Relaxed structures: Ge4C

In Ge4C, one Ge atom in 24 (site 4 of 4) was replaced by As or In. All runs used one cell of 30 atoms, in which the atoms and the lattice relaxed.

Ge4C (P-1), relaxed in r2SCAN+D3(BJ):
{"group": "P-1", "cell": {"a": 3.67, "b": 5.255, "c": 9.744, "alpha": 105.19, "beta": 100.85, "gamma": 90.0}, "sites": [["C", "2i", 0.3498, 0.4504, 0.6996], ["Ge", "2i", 0.0576, 0.9533, 0.1151], ["Ge", "2i", 0.1556, 0.3497, 0.3112], ["Ge", "2i", 0.2585, 0.1539, 0.5169], ["Ge", "2i", 0.4404, 0.3301, 0.8808]]}

Ge4C (P-1), relaxed in HSE06:
{"group": "P-1", "cell": {"a": 3.678, "b": 5.279, "c": 9.781, "alpha": 105.2, "beta": 100.83, "gamma": 90.0}, "sites": [["C", "2i", 0.3498, 0.4501, 0.6995], ["Ge", "2i", 0.0577, 0.9537, 0.1154], ["Ge", "2i", 0.1557, 0.3514, 0.3114], ["Ge", "2i", 0.2587, 0.1547, 0.5173], ["Ge", "2i", 0.4402, 0.3303, 0.8803]]}

Ge4C (P-1), relaxed in HSE03:
{"group": "P-1", "cell": {"a": 3.683, "b": 5.288, "c": 9.793, "alpha": 105.2, "beta": 100.83, "gamma": 90.01}, "sites": [["C", "2i", 0.3498, 0.4499, 0.6995], ["Ge", "2i", 0.0577, 0.954, 0.1154], ["Ge", "2i", 0.1557, 0.3517, 0.3115], ["Ge", "2i", 0.2587, 0.1547, 0.5173], ["Ge", "2i", 0.4401, 0.3303, 0.8802]]}

As substituting for Ge (site 4 of 4) in Ge4C (P-1), 1 in 24, relaxed in r2SCAN:
30
Lattice="-1.409 3.7377 5.0587 1.4089 7.4747 -5.0582 -9.5737 -1.8686 -0.0178" pbc="T T T"
Ge -3.443 5.601 -4.298
Ge -0.201 5.569 -3.377
Ge -5.689 5.601 -3.258
C -2.107 5.628 -2.795
C -6.061 3.736 -2.287
C -6.065 7.479 -2.287
Ge -2.487 3.738 -1.811
Ge -2.488 7.47 -1.809
Ge -7.955 3.747 -1.658
Ge -7.964 7.45 -1.667
Ge -4.727 3.743 -0.781
Ge -4.728 7.473 -0.783
Ge -8.395 1.87 -0.25
Ge -8.373 9.347 -0.266
Ge -8.398 5.602 -0.233
As -1.184 -0.004 0.231
Ge -1.173 3.747 0.214
Ge -1.178 7.47 0.217
Ge -4.843 1.873 0.764
Ge -4.842 5.607 0.77
Ge -1.602 1.904 1.67
Ge -1.605 5.606 1.656
Ge -7.089 1.872 1.787
Ge -7.085 5.61 1.794
C -3.5 1.844 2.271
C -3.503 5.611 2.281
C -7.468 3.733 2.773
Ge -3.922 3.742 3.208
Ge -9.38 3.755 3.376
Ge -6.152 3.734 4.291

As substituting for Ge (site 4 of 4) in Ge4C (P-1), 1 in 24, relaxed in PBEsol:
30
Lattice="-1.405 3.7269 5.0556 1.4042 7.451 -5.0538 -9.5576 -1.8622 -0.0216" pbc="T T T"
Ge -3.438 5.582 -4.292
Ge -0.202 5.549 -3.372
Ge -5.681 5.584 -3.242
C -2.105 5.608 -2.793
C -6.052 3.725 -2.289
C -6.057 7.457 -2.288
Ge -2.486 3.728 -1.828
Ge -2.489 7.446 -1.826
Ge -7.941 3.736 -1.663
Ge -7.951 7.426 -1.672
Ge -4.722 3.733 -0.786
Ge -4.724 7.45 -0.788
Ge -8.356 9.319 -0.26
Ge -8.375 1.866 -0.243
Ge -8.378 5.585 -0.225
As -1.188 -0.005 0.223
Ge -1.176 3.737 0.203
Ge -1.182 7.446 0.207
Ge -4.831 1.869 0.766
Ge -4.831 5.59 0.773
Ge -1.599 1.899 1.67
Ge -1.603 5.59 1.66
Ge -7.074 1.867 1.801
Ge -7.07 5.593 1.809
C -3.493 1.84 2.269
C -3.496 5.594 2.281
C -7.454 3.723 2.769
Ge -3.918 3.728 3.189
Ge -9.361 3.746 3.367
Ge -6.143 3.723 4.284

As substituting for Ge (site 4 of 4) in Ge4C (P-1), 1 in 24, relaxed in r2SCAN+D3(BJ):
30
Lattice="-1.4021 3.7216 5.0357 1.4023 7.4437 -5.036 -9.5354 -1.861 -0.0198" pbc="T T T"
Ge -3.431 5.577 -4.28
Ge -0.2 5.546 -3.361
Ge -5.667 5.577 -3.246
C -2.099 5.604 -2.781
C -6.037 3.721 -2.282
C -6.041 7.448 -2.281
Ge -2.478 3.723 -1.805
Ge -2.48 7.438 -1.803
Ge -7.925 3.731 -1.654
Ge -7.934 7.418 -1.664
Ge -4.707 3.727 -0.779
Ge -4.709 7.442 -0.781
Ge -8.361 1.863 -0.25
Ge -8.34 9.308 -0.266
Ge -8.364 5.579 -0.233
As -1.18 -0.005 0.229
Ge -1.168 3.731 0.211
Ge -1.174 7.439 0.215
Ge -4.823 1.866 0.759
Ge -4.823 5.583 0.765
Ge -1.594 1.896 1.663
Ge -1.596 5.583 1.65
Ge -7.059 1.864 1.778
Ge -7.056 5.586 1.784
C -3.486 1.837 2.263
C -3.488 5.586 2.273
C -7.437 3.717 2.756
Ge -3.906 3.725 3.192
Ge -9.342 3.739 3.357
Ge -6.125 3.717 4.27

As substituting for Ge (site 4 of 4) in Ge4C (P-1), 1 in 24, relaxed in HSE06:
30
Lattice="-1.409 3.7311 5.058 1.4091 7.4614 -5.0575 -9.5727 -1.8654 -0.0174" pbc="T T T"
Ge -3.44 5.59 -4.293
Ge -0.204 5.561 -3.377
Ge -5.688 5.591 -3.249
C -2.106 5.617 -2.795
C -6.06 3.73 -2.287
C -6.065 7.465 -2.287
Ge -2.487 3.732 -1.823
Ge -2.489 7.457 -1.82
Ge -7.951 3.74 -1.66
Ge -7.96 7.435 -1.669
Ge -4.728 3.737 -0.785
Ge -4.729 7.46 -0.787
Ge -8.374 9.33 -0.261
Ge -8.392 1.867 -0.245
Ge -8.395 5.591 -0.228
As -1.188 -0.004 0.228
Ge -1.176 3.741 0.209
Ge -1.182 7.457 0.213
Ge -4.838 1.871 0.769
Ge -4.838 5.597 0.775
Ge -1.605 1.899 1.669
Ge -1.608 5.597 1.66
Ge -7.086 1.868 1.797
Ge -7.083 5.599 1.803
C -3.498 1.843 2.272
C -3.502 5.599 2.284
C -7.467 3.727 2.774
Ge -3.922 3.734 3.2
Ge -9.375 3.749 3.374
Ge -6.153 3.727 4.287

As substituting for Ge (site 4 of 4) in Ge4C (P-1), 1 in 24, relaxed in HSE03:
30
Lattice="-1.4111 3.7362 5.0659 1.411 7.4714 -5.0651 -9.585 -1.8678 -0.017" pbc="T T T"
Ge -3.444 5.598 -4.299
Ge -0.204 5.568 -3.382
Ge -5.696 5.598 -3.253
C -2.108 5.625 -2.8
C -6.068 3.735 -2.29
C -6.073 7.475 -2.289
Ge -2.49 3.737 -1.826
Ge -2.492 7.467 -1.823
Ge -7.96 3.746 -1.662
Ge -7.97 7.446 -1.671
Ge -4.734 3.742 -0.786
Ge -4.736 7.47 -0.788
Ge -8.384 9.343 -0.26
Ge -8.402 1.87 -0.245
Ge -8.406 5.599 -0.228
As -1.189 -0.004 0.228
Ge -1.177 3.746 0.209
Ge -1.183 7.467 0.213
Ge -4.845 1.873 0.77
Ge -4.844 5.604 0.777
Ge -1.608 1.902 1.672
Ge -1.611 5.604 1.662
Ge -7.096 1.871 1.801
Ge -7.093 5.607 1.808
C -3.503 1.845 2.275
C -3.507 5.607 2.286
C -7.477 3.732 2.779
Ge -3.927 3.739 3.205
Ge -9.387 3.754 3.379
Ge -6.162 3.732 4.294

In substituting for Ge (site 4 of 4) in Ge4C (P-1), 1 in 24, relaxed in r2SCAN:
30
Lattice="-1.4323 3.6391 5.1691 1.4317 7.282 -5.1718 -9.6892 -1.8197 -0.006" pbc="T T T"
Ge -3.432 5.47 -4.357
Ge -0.206 5.441 -3.328
Ge -5.674 5.467 -3.347
C -2.126 5.44 -2.804
C -6.132 3.638 -2.321
C -6.111 7.274 -2.339
Ge -2.544 3.616 -1.813
Ge -2.534 7.294 -1.801
Ge -8.045 3.626 -1.675
Ge -8.018 7.303 -1.7
Ge -4.799 3.629 -0.802
Ge -4.792 7.294 -0.809
Ge -8.516 1.789 -0.227
Ge -8.511 5.477 -0.233
Ge -8.342 9.12 -0.231
In -1.122 0.001 0.157
Ge -1.19 3.591 0.218
Ge -1.179 7.322 0.232
Ge -4.928 1.799 0.773
Ge -4.93 5.476 0.758
Ge -1.659 5.452 1.7
Ge -7.18 1.81 1.793
Ge -1.668 1.845 1.834
Ge -7.179 5.469 1.791
C -3.616 1.824 2.301
C -3.596 5.474 2.258
C -7.579 3.653 2.805
Ge -4.016 3.652 3.287
Ge -9.48 3.634 3.423
Ge -6.244 3.641 4.326

In substituting for Ge (site 4 of 4) in Ge4C (P-1), 1 in 24, relaxed in PBEsol:
30
Lattice="-1.4297 3.6182 5.1754 1.4288 7.2403 -5.1784 -9.6735 -1.809 -0.0067" pbc="T T T"
Ge -3.422 5.441 -4.355
Ge -5.659 5.435 -3.33
Ge -0.203 5.422 -3.322
C -2.121 5.413 -2.806
C -6.122 3.619 -2.322
C -6.102 7.234 -2.341
Ge -2.542 3.594 -1.832
Ge -2.535 7.253 -1.818
Ge -8.026 3.606 -1.677
Ge -8.003 7.263 -1.705
Ge -4.792 3.608 -0.809
Ge -4.789 7.255 -0.814
Ge -8.496 1.774 -0.219
Ge -8.494 5.448 -0.221
Ge -8.32 9.072 -0.217
In -1.121 0.001 0.137
Ge -1.192 3.56 0.206
Ge -1.185 7.29 0.223
Ge -4.919 1.786 0.777
Ge -4.922 5.445 0.763
Ge -1.66 5.418 1.702
Ge -7.167 1.8 1.809
Ge -1.666 1.825 1.845
Ge -7.166 5.439 1.808
C -3.612 1.81 2.302
C -3.591 5.441 2.258
C -7.569 3.631 2.805
Ge -4.015 3.63 3.272
Ge -9.467 3.612 3.415
Ge -6.24 3.618 4.323

In substituting for Ge (site 4 of 4) in Ge4C (P-1), 1 in 24, relaxed in r2SCAN+D3(BJ):
30
Lattice="-1.4259 3.6209 5.1488 1.4252 7.2456 -5.1516 -9.6512 -1.8105 -0.0075" pbc="T T T"
Ge -3.418 5.443 -4.34
Ge -5.651 5.439 -3.334
Ge -0.203 5.415 -3.312
C -2.118 5.414 -2.79
C -6.108 3.62 -2.316
C -6.087 7.238 -2.333
Ge -2.535 3.597 -1.806
Ge -2.526 7.258 -1.794
Ge -8.014 3.608 -1.671
Ge -7.988 7.266 -1.697
Ge -4.78 3.611 -0.8
Ge -4.774 7.259 -0.807
Ge -8.482 1.779 -0.226
Ge -8.478 5.45 -0.231
Ge -8.307 9.075 -0.229
In -1.117 0.002 0.154
Ge -1.185 3.571 0.216
Ge -1.176 7.287 0.23
Ge -4.909 1.79 0.769
Ge -4.911 5.449 0.754
Ge -1.651 5.424 1.694
Ge -7.152 1.801 1.784
Ge -1.66 1.836 1.829
Ge -7.15 5.442 1.783
C -3.603 1.814 2.294
C -3.582 5.447 2.251
C -7.549 3.634 2.79
Ge -4.002 3.633 3.273
Ge -9.445 3.616 3.404
Ge -6.22 3.622 4.308

In substituting for Ge (site 4 of 4) in Ge4C (P-1), 1 in 24, relaxed in HSE06:
30
Lattice="-1.432 3.6264 5.1725 1.4315 7.2565 -5.1752 -9.6855 -1.8133 -0.0054" pbc="T T T"
Ge -3.429 5.451 -4.356
Ge -5.671 5.447 -3.338
Ge -0.209 5.429 -3.323
C -2.127 5.424 -2.804
C -6.129 3.626 -2.323
C -6.108 7.249 -2.341
Ge -2.545 3.603 -1.824
Ge -2.537 7.269 -1.811
Ge -8.037 3.614 -1.676
Ge -8.01 7.277 -1.703
Ge -4.8 3.617 -0.805
Ge -4.795 7.27 -0.811
Ge -8.509 1.78 -0.223
Ge -8.505 5.459 -0.226
Ge -8.334 9.089 -0.224
In -1.119 0.002 0.144
Ge -1.191 3.573 0.211
Ge -1.181 7.301 0.226
Ge -4.924 1.792 0.775
Ge -4.926 5.457 0.761
Ge -1.662 5.432 1.707
Ge -7.177 1.804 1.803
Ge -1.671 1.834 1.843
Ge -7.175 5.45 1.802
C -3.617 1.814 2.303
C -3.596 5.455 2.26
C -7.575 3.639 2.805
Ge -4.016 3.638 3.279
Ge -9.472 3.62 3.422
Ge -6.246 3.627 4.326

In substituting for Ge (site 4 of 4) in Ge4C (P-1), 1 in 24, relaxed in HSE03:
30
Lattice="-1.4343 3.632 5.1801 1.4337 7.2679 -5.1829 -9.6995 -1.8161 -0.0051" pbc="T T T"
Ge -3.434 5.46 -4.363
Ge -0.21 5.438 -3.327
Ge -5.678 5.455 -3.341
C -2.13 5.433 -2.809
C -6.138 3.632 -2.325
C -6.117 7.261 -2.343
Ge -2.549 3.609 -1.828
Ge -2.541 7.281 -1.815
Ge -8.047 3.62 -1.678
Ge -8.02 7.289 -1.704
Ge -4.807 3.622 -0.806
Ge -4.802 7.281 -0.812
Ge -8.521 1.783 -0.223
Ge -8.517 5.468 -0.226
Ge -8.346 9.103 -0.224
In -1.121 0.002 0.144
Ge -1.192 3.579 0.211
Ge -1.183 7.313 0.226
Ge -4.931 1.795 0.776
Ge -4.933 5.465 0.763
Ge -1.666 5.44 1.709
Ge -7.187 1.806 1.807
Ge -1.675 1.837 1.846
Ge -7.185 5.458 1.806
C -3.622 1.817 2.305
C -3.601 5.464 2.262
C -7.586 3.644 2.81
Ge -4.022 3.644 3.283
Ge -9.485 3.626 3.427
Ge -6.255 3.633 4.333
